Relaxed structures: LaLuTa2O8

In LaLuTa2O8, every Lu atom was replaced by Sc or Y. Each began in the structure of LaLuTa2O8, and the atoms and the lattice relaxed within its symmetry.

LaLuTa2O8 (C2), relaxed in SG4 (VASP):
{"group": "C2", "cell": {"a": 7.02, "b": 11.073, "c": 5.074, "beta": 129.68}, "sites": [["La", "2b", 0, 0.1335, 0.5], ["Lu", "2a", 0, 0.8662, 0], ["O", "4c", 0.1391, 0.7109, 0.3906], ["O", "4c", 0.1671, 0.2947, 0.9283], ["O", "4c", 0.2349, 0.4664, 0.4672], ["O", "4c", 0.2398, 0.5284, 0.957], ["Ta", "2a", 0, 0.4025, 0], ["Ta", "2b", 0, 0.5972, 0.5]]}

LaLuTa2O8 (C2), relaxed in PBE0-1/3 (our DFT code):
{"group": "C2", "cell": {"a": 7.047, "b": 11.111, "c": 5.073, "beta": 129.76}, "sites": [["La", "2b", 0, 0.1332, 0.5], ["Lu", "2a", 0, 0.866, 0], ["O", "4c", 0.1388, 0.7092, 0.3922], ["O", "4c", 0.1661, 0.2965, 0.9283], ["O", "4c", 0.2335, 0.4658, 0.463], ["O", "4c", 0.2376, 0.529, 0.9524], ["Ta", "2a", 0, 0.4019, 0], ["Ta", "2b", 0, 0.5979, 0.5]]}

LaScTa2O8 (C2), relaxed in HSE06 (our DFT code):
{"group": "C2", "cell": {"a": 6.959, "b": 11.028, "c": 5.015, "beta": 129.25}, "sites": [["La", "2b", 0, 0.1328, 0.5], ["O", "4c", 0.1361, 0.7127, 0.3842], ["O", "4c", 0.1758, 0.2982, 0.9342], ["O", "4c", 0.2315, 0.5309, 0.9584], ["O", "4c", 0.2341, 0.4648, 0.4759], ["Sc", "2a", 0, 0.8528, 0], ["Ta", "2a", 0, 0.4043, 0], ["Ta", "2b", 0, 0.5968, 0.5]]}

LaScTa2O8 (C2), relaxed in PBEsol (our DFT code):
{"group": "C2", "cell": {"a": 6.926, "b": 10.932, "c": 5.019, "beta": 129.45}, "sites": [["La", "2b", 0, 0.133, 0.5], ["O", "4c", 0.1358, 0.7146, 0.383], ["O", "4c", 0.1772, 0.2958, 0.9351], ["O", "4c", 0.2353, 0.4652, 0.4757], ["O", "4c", 0.2374, 0.5289, 0.9594], ["Sc", "2a", 0, 0.8578, 0], ["Ta", "2a", 0, 0.403, 0], ["Ta", "2b", 0, 0.5972, 0.5]]}

LaScTa2O8 (C2), relaxed in SG4 (VASP):
{"group": "C2", "cell": {"a": 6.924, "b": 10.942, "c": 5.02, "beta": 129.32}, "sites": [["La", "2b", 0, 0.1334, 0.5], ["O", "4c", 0.136, 0.7145, 0.3828], ["O", "4c", 0.1764, 0.2956, 0.9343], ["O", "4c", 0.2352, 0.4655, 0.4774], ["O", "4c", 0.2366, 0.5291, 0.9614], ["Sc", "2a", 0, 0.8567, 0], ["Ta", "2a", 0, 0.404, 0], ["Ta", "2b", 0, 0.5965, 0.5]]}

LaScTa2O8 (C2), relaxed in PBE0-1/3 (our DFT code):
{"group": "C2", "cell": {"a": 6.948, "b": 10.994, "c": 5.004, "beta": 129.28}, "sites": [["La", "2b", 0, 0.133, 0.5], ["O", "4c", 0.1362, 0.7128, 0.3847], ["O", "4c", 0.176, 0.2981, 0.9349], ["O", "4c", 0.2308, 0.5307, 0.9583], ["O", "4c", 0.234, 0.4647, 0.4765], ["Sc", "2a", 0, 0.8533, 0], ["Ta", "2a", 0, 0.4042, 0], ["Ta", "2b", 0, 0.5969, 0.5]]}

LaYTa2O8 (C2), relaxed in HSE06 (our DFT code):
{"group": "C2", "cell": {"a": 7.092, "b": 11.207, "c": 5.098, "beta": 129.73}, "sites": [["La", "2b", 0, 0.133, 0.5], ["O", "4c", 0.1404, 0.7078, 0.3955], ["O", "4c", 0.1628, 0.2967, 0.925], ["O", "4c", 0.2333, 0.4662, 0.4592], ["O", "4c", 0.2374, 0.5295, 0.9511], ["Ta", "2a", 0, 0.402, 0], ["Ta", "2b", 0, 0.5977, 0.5], ["Y", "2a", 0, 0.8669, 0]]}

LaYTa2O8 (C2), relaxed in SG4 (VASP):
{"group": "C2", "cell": {"a": 7.044, "b": 11.132, "c": 5.083, "beta": 129.53}, "sites": [["La", "2b", 0, 0.1336, 0.5], ["O", "4c", 0.1408, 0.7096, 0.3944], ["O", "4c", 0.1638, 0.2948, 0.9254], ["O", "4c", 0.2338, 0.467, 0.4644], ["O", "4c", 0.2381, 0.5288, 0.9564], ["Ta", "2a", 0, 0.4031, 0], ["Ta", "2b", 0, 0.5966, 0.5], ["Y", "2a", 0, 0.8665, 0]]}

LaYTa2O8 (C2), relaxed in PBE0-1/3 (our DFT code):
{"group": "C2", "cell": {"a": 7.075, "b": 11.167, "c": 5.085, "beta": 129.67}, "sites": [["La", "2b", 0, 0.1333, 0.5], ["O", "4c", 0.1403, 0.708, 0.3956], ["O", "4c", 0.1628, 0.2966, 0.9256], ["O", "4c", 0.2325, 0.4664, 0.4597], ["O", "4c", 0.2364, 0.5293, 0.9515], ["Ta", "2a", 0, 0.4022, 0], ["Ta", "2b", 0, 0.5975, 0.5], ["Y", "2a", 0, 0.8666, 0]]}

LaScTa2O8 (C2), held on the lattice of LaLuTa2O8, relaxed in HSE06 (our DFT code):
{"group": "C2", "cell": {"a": 7.063, "b": 11.149, "c": 5.086, "beta": 129.83}, "sites": [["La", "2b", 0, 0.132, 0.5], ["O", "4c", 0.1361, 0.7111, 0.3851], ["O", "4c", 0.1742, 0.3004, 0.9331], ["O", "4c", 0.2288, 0.5324, 0.9567], ["O", "4c", 0.2332, 0.4654, 0.4736], ["Sc", "2a", 0, 0.8478, 0], ["Ta", "2a", 0, 0.4048, 0], ["Ta", "2b", 0, 0.5967, 0.5]]}

LaScTa2O8 (C2), held on the lattice of LaLuTa2O8, relaxed in PBEsol (our DFT code):
{"group": "C2", "cell": {"a": 7.024, "b": 11.063, "c": 5.072, "beta": 129.84}, "sites": [["La", "2b", 0, 0.1325, 0.5], ["O", "4c", 0.1355, 0.7128, 0.3833], ["O", "4c", 0.1752, 0.2981, 0.933], ["O", "4c", 0.2342, 0.5303, 0.9582], ["O", "4c", 0.2345, 0.4656, 0.4743], ["Sc", "2a", 0, 0.8533, 0], ["Ta", "2a", 0, 0.4036, 0], ["Ta", "2b", 0, 0.597, 0.5]]}

LaScTa2O8 (C2), held on the lattice of LaLuTa2O8, relaxed in r2SCAN (our DFT code):
{"group": "C2", "cell": {"a": 7.077, "b": 11.138, "c": 5.094, "beta": 130.03}, "sites": [["La", "2b", 0, 0.1318, 0.5], ["O", "4c", 0.1358, 0.7119, 0.3845], ["O", "4c", 0.1756, 0.2992, 0.9342], ["O", "4c", 0.2348, 0.4643, 0.4703], ["O", "4c", 0.2349, 0.5306, 0.9533], ["Sc", "2a", 0, 0.8553, 0], ["Ta", "2a", 0, 0.4021, 0], ["Ta", "2b", 0, 0.5986, 0.5]]}

LaScTa2O8 (C2), held on the lattice of LaLuTa2O8, relaxed in SG4 (VASP):
{"group": "C2", "cell": {"a": 7.02, "b": 11.073, "c": 5.074, "beta": 129.69}, "sites": [["La", "2b", 0, 0.1329, 0.5], ["O", "4c", 0.1356, 0.7126, 0.3832], ["O", "4c", 0.1744, 0.298, 0.9321], ["O", "4c", 0.233, 0.5306, 0.9606], ["O", "4c", 0.234, 0.466, 0.4762], ["Sc", "2a", 0, 0.8518, 0], ["Ta", "2a", 0, 0.4048, 0], ["Ta", "2b", 0, 0.596, 0.5]]}

LaScTa2O8 (C2), held on the lattice of LaLuTa2O8, relaxed in PBE0-1/3 (our DFT code):
{"group": "C2", "cell": {"a": 7.047, "b": 11.111, "c": 5.073, "beta": 129.76}, "sites": [["La", "2b", 0, 0.1323, 0.5], ["O", "4c", 0.136, 0.7112, 0.3852], ["O", "4c", 0.1743, 0.3003, 0.9335], ["O", "4c", 0.2279, 0.5322, 0.9568], ["O", "4c", 0.2329, 0.4653, 0.4742], ["Sc", "2a", 0, 0.8482, 0], ["Ta", "2a", 0, 0.4049, 0], ["Ta", "2b", 0, 0.5966, 0.5]]}
